Relaxed structures: NbS

Biaxial strain was applied to NbS in the (10-10) plane. Positive strain is tensile. The atoms and the rest of the lattice relaxed, so that the only stress is the imposed one.

NbS (P63/mmc), relaxed in LDA (VASP):
{"group": "P6_3/mmc", "cell": {"a": 3.253, "c": 6.605}, "sites": [["Nb", "2a", 0, 0, 0], ["S", "2c", "1/3", "2/3", 0.25]]}

NbS (P63/mmc), relaxed in LAK (VASP):
{"group": "P6_3/mmc", "cell": {"a": 3.355, "c": 6.746}, "sites": [["Nb", "2a", 0, 0, 0], ["S", "2c", "1/3", "2/3", 0.25]]}

NbS (P63/mmc), -3% biaxial strain in the (10-10) plane, relaxed in r2SCAN (our DFT code):
{"group": "Cmcm", "cell": {"a": 3.199, "b": 5.899, "c": 6.429}, "sites": [["Nb", "4a", 0, 0, 0], ["S", "4c", 0, 0.3249, 0.75]]}

NbS (P63/mmc), -3% biaxial strain in the (10-10) plane, relaxed in PBEsol (our DFT code):
{"group": "Cmcm", "cell": {"a": 3.156, "b": 5.827, "c": 6.402}, "sites": [["Nb", "4a", 0, 0, 0], ["S", "4c", 0, 0.3245, 0.75]]}

NbS (P63/mmc), -3% biaxial strain in the (10-10) plane, relaxed in LDA (VASP):
{"group": "Cmcm", "cell": {"a": 3.155, "b": 5.83, "c": 6.407}, "sites": [["Nb", "4a", 0, 0, 0], ["S", "4c", 0, 0.3244, 0.75]]}

NbS (P63/mmc), -3% biaxial strain in the (10-10) plane, relaxed in vdW-DF3-opt1 (Quantum ESPRESSO):
{"group": "Cmcm", "cell": {"a": 3.172, "b": 5.857, "c": 6.434}, "sites": [["Nb", "4a", 0, 0, 0], ["S", "4c", 0, 0.3245, 0.75]]}

NbS (P63/mmc), -3% biaxial strain in the (10-10) plane, relaxed in LAK (VASP):
{"group": "Cmcm", "cell": {"a": 3.254, "b": 5.991, "c": 6.544}, "sites": [["Nb", "4a", 0, 0, 0], ["S", "4c", 0, 0.3251, 0.75]]}

NbS (P63/mmc), -3% biaxial strain in the (10-10) plane, relaxed in HSE06 (our DFT code):
{"group": "Cmcm", "cell": {"a": 3.169, "b": 5.837, "c": 6.403}, "sites": [["Nb", "4a", 0, 0, 0], ["S", "4c", 0, 0.3251, 0.75]]}

NbS (P63/mmc), -3% biaxial strain in the (10-10) plane, relaxed in HISS (our DFT code):
{"group": "Cmcm", "cell": {"a": 3.163, "b": 5.819, "c": 6.396}, "sites": [["Nb", "4a", 0, 0, 0], ["S", "4c", 0, 0.3257, 0.75]]}

NbS (P63/mmc), -1.5% biaxial strain in the (10-10) plane, relaxed in r2SCAN (our DFT code):
{"group": "Cmcm", "cell": {"a": 3.249, "b": 5.803, "c": 6.528}, "sites": [["Nb", "4a", 0, 0, 0], ["S", "4c", 0, 0.3291, 0.75]]}

NbS (P63/mmc), -1.5% biaxial strain in the (10-10) plane, relaxed in PBEsol (our DFT code):
{"group": "Cmcm", "cell": {"a": 3.205, "b": 5.732, "c": 6.501}, "sites": [["Nb", "4a", 0, 0, 0], ["S", "4c", 0, 0.3287, 0.75]]}

NbS (P63/mmc), -1.5% biaxial strain in the (10-10) plane, relaxed in LDA (VASP):
{"group": "Cmcm", "cell": {"a": 3.204, "b": 5.732, "c": 6.506}, "sites": [["Nb", "4a", 0, 0, 0], ["S", "4c", 0, 0.3287, 0.75]]}

NbS (P63/mmc), -1.5% biaxial strain in the (10-10) plane, relaxed in vdW-DF3-opt1 (Quantum ESPRESSO):
{"group": "Cmcm", "cell": {"a": 3.221, "b": 5.761, "c": 6.534}, "sites": [["Nb", "4a", 0, 0, 0], ["S", "4c", 0, 0.3287, 0.75]]}

NbS (P63/mmc), -1.5% biaxial strain in the (10-10) plane, relaxed in LAK (VASP):
{"group": "Cmcm", "cell": {"a": 3.305, "b": 5.895, "c": 6.645}, "sites": [["Nb", "4a", 0, 0, 0], ["S", "4c", 0, 0.3294, 0.75]]}

NbS (P63/mmc), -1.5% biaxial strain in the (10-10) plane, relaxed in HSE06 (our DFT code):
{"group": "Cmcm", "cell": {"a": 3.218, "b": 5.74, "c": 6.502}, "sites": [["Nb", "4a", 0, 0, 0], ["S", "4c", 0, 0.3292, 0.75]]}

NbS (P63/mmc), -1.5% biaxial strain in the (10-10) plane, relaxed in HISS (our DFT code):
{"group": "Cmcm", "cell": {"a": 3.212, "b": 5.728, "c": 6.495}, "sites": [["Nb", "4a", 0, 0, 0], ["S", "4c", 0, 0.3297, 0.75]]}

NbS (P63/mmc), +1.5% biaxial strain in the (10-10) plane, relaxed in r2SCAN (our DFT code):
{"group": "Cmcm", "cell": {"a": 3.348, "b": 5.623, "c": 6.727}, "sites": [["Nb", "4a", 0, 0, 0], ["S", "4c", 0, 0.3376, 0.75]]}

NbS (P63/mmc), +1.5% biaxial strain in the (10-10) plane, relaxed in PBEsol (our DFT code):
{"group": "Cmcm", "cell": {"a": 3.302, "b": 5.547, "c": 6.699}, "sites": [["Nb", "4a", 0, 0, 0], ["S", "4c", 0, 0.3376, 0.75]]}

NbS (P63/mmc), +1.5% biaxial strain in the (10-10) plane, relaxed in LDA (VASP):
{"group": "Cmcm", "cell": {"a": 3.301, "b": 5.545, "c": 6.704}, "sites": [["Nb", "4a", 0, 0, 0], ["S", "4c", 0, 0.3376, 0.75]]}

NbS (P63/mmc), +1.5% biaxial strain in the (10-10) plane, relaxed in vdW-DF3-opt1 (Quantum ESPRESSO):
{"group": "Cmcm", "cell": {"a": 3.319, "b": 5.575, "c": 6.733}, "sites": [["Nb", "4a", 0, 0, 0], ["S", "4c", 0, 0.3377, 0.75]]}

NbS (P63/mmc), +1.5% biaxial strain in the (10-10) plane, relaxed in LAK (VASP):
{"group": "Cmcm", "cell": {"a": 3.405, "b": 5.72, "c": 6.847}, "sites": [["Nb", "4a", 0, 0, 0], ["S", "4c", 0, 0.3376, 0.75]]}

NbS (P63/mmc), +1.5% biaxial strain in the (10-10) plane, relaxed in HSE06 (our DFT code):
{"group": "Cmcm", "cell": {"a": 3.316, "b": 5.581, "c": 6.7}, "sites": [["Nb", "4a", 0, 0, 0], ["S", "4c", 0, 0.3375, 0.75]]}

NbS (P63/mmc), +1.5% biaxial strain in the (10-10) plane, relaxed in HISS (our DFT code):
{"group": "Cmcm", "cell": {"a": 3.31, "b": 5.575, "c": 6.693}, "sites": [["Nb", "4a", 0, 0, 0], ["S", "4c", 0, 0.3371, 0.75]]}

NbS (P63/mmc), +3% biaxial strain in the (10-10) plane, relaxed in r2SCAN (our DFT code):
{"group": "Cmcm", "cell": {"a": 3.397, "b": 5.545, "c": 6.827}, "sites": [["Nb", "4a", 0, 0, 0], ["S", "4c", 0, 0.3413, 0.75]]}

NbS (P63/mmc), +3% biaxial strain in the (10-10) plane, relaxed in PBEsol (our DFT code):
{"group": "Cmcm", "cell": {"a": 3.351, "b": 5.472, "c": 6.798}, "sites": [["Nb", "4a", 0, 0, 0], ["S", "4c", 0, 0.3414, 0.75]]}

NbS (P63/mmc), +3% biaxial strain in the (10-10) plane, relaxed in LDA (VASP):
{"group": "Cmcm", "cell": {"a": 3.35, "b": 5.467, "c": 6.803}, "sites": [["Nb", "4a", 0, 0, 0], ["S", "4c", 0, 0.3415, 0.75]]}

NbS (P63/mmc), +3% biaxial strain in the (10-10) plane, relaxed in vdW-DF3-opt1 (Quantum ESPRESSO):
{"group": "Cmcm", "cell": {"a": 3.368, "b": 5.498, "c": 6.832}, "sites": [["Nb", "4a", 0, 0, 0], ["S", "4c", 0, 0.3416, 0.75]]}

NbS (P63/mmc), +3% biaxial strain in the (10-10) plane, relaxed in LAK (VASP):
{"group": "Cmcm", "cell": {"a": 3.456, "b": 5.636, "c": 6.949}, "sites": [["Nb", "4a", 0, 0, 0], ["S", "4c", 0, 0.3416, 0.75]]}

NbS (P63/mmc), +3% biaxial strain in the (10-10) plane, relaxed in HSE06 (our DFT code):
{"group": "Cmcm", "cell": {"a": 3.365, "b": 5.506, "c": 6.799}, "sites": [["Nb", "4a", 0, 0, 0], ["S", "4c", 0, 0.3414, 0.75]]}

NbS (P63/mmc), +3% biaxial strain in the (10-10) plane, relaxed in HISS (our DFT code):
{"group": "Cmcm", "cell": {"a": 3.359, "b": 5.504, "c": 6.792}, "sites": [["Nb", "4a", 0, 0, 0], ["S", "4c", 0, 0.3408, 0.75]]}

NbS (P63/mmc), +3% biaxial strain in the (10-10) plane, relaxed in AM05 (SIESTA):
{"group": "Cmcm", "cell": {"a": 3.352, "b": 5.474, "c": 6.813}, "sites": [["Nb", "4a", 0, 0, 0], ["S", "4c", 0, 0.3415, 0.75]]}

NbS (P63/mmc), +3% biaxial strain in the (10-10) plane, other dimensions held, relaxed in r2SCAN (our DFT code):
{"group": "Cmcm", "cell": {"a": 3.397, "b": 5.712, "c": 6.827}, "sites": [["Nb", "4a", 0, 0, 0], ["S", "4c", 0, 0.3371, 0.75]]}

NbS (P63/mmc), +3% biaxial strain in the (10-10) plane, other dimensions held, relaxed in PBEsol (our DFT code):
{"group": "Cmcm", "cell": {"a": 3.351, "b": 5.635, "c": 6.798}, "sites": [["Nb", "4a", 0, 0, 0], ["S", "4c", 0, 0.3372, 0.75]]}

NbS (P63/mmc), +3% biaxial strain in the (10-10) plane, other dimensions held, relaxed in LDA (VASP):
{"group": "Cmcm", "cell": {"a": 3.35, "b": 5.634, "c": 6.803}, "sites": [["Nb", "4a", 0, 0, 0], ["S", "4c", 0, 0.3372, 0.75]]}

NbS (P63/mmc), +3% biaxial strain in the (10-10) plane, other dimensions held, relaxed in vdW-DF3-opt1 (Quantum ESPRESSO):
{"group": "Cmcm", "cell": {"a": 3.368, "b": 5.664, "c": 6.832}, "sites": [["Nb", "4a", 0, 0, 0], ["S", "4c", 0, 0.3373, 0.75]]}

NbS (P63/mmc), +3% biaxial strain in the (10-10) plane, other dimensions held, relaxed in LAK (VASP):
{"group": "Cmcm", "cell": {"a": 3.456, "b": 5.811, "c": 6.949}, "sites": [["Nb", "4a", 0, 0, 0], ["S", "4c", 0, 0.3372, 0.75]]}

NbS (P63/mmc), +3% biaxial strain in the (10-10) plane, other dimensions held, relaxed in HSE06 (our DFT code):
{"group": "Cmcm", "cell": {"a": 3.365, "b": 5.658, "c": 6.799}, "sites": [["Nb", "4a", 0, 0, 0], ["S", "4c", 0, 0.3373, 0.75]]}

NbS (P63/mmc), +3% biaxial strain in the (10-10) plane, other dimensions held, relaxed in HISS (our DFT code):
{"group": "Cmcm", "cell": {"a": 3.359, "b": 5.649, "c": 6.792}, "sites": [["Nb", "4a", 0, 0, 0], ["S", "4c", 0, 0.3369, 0.75]]}
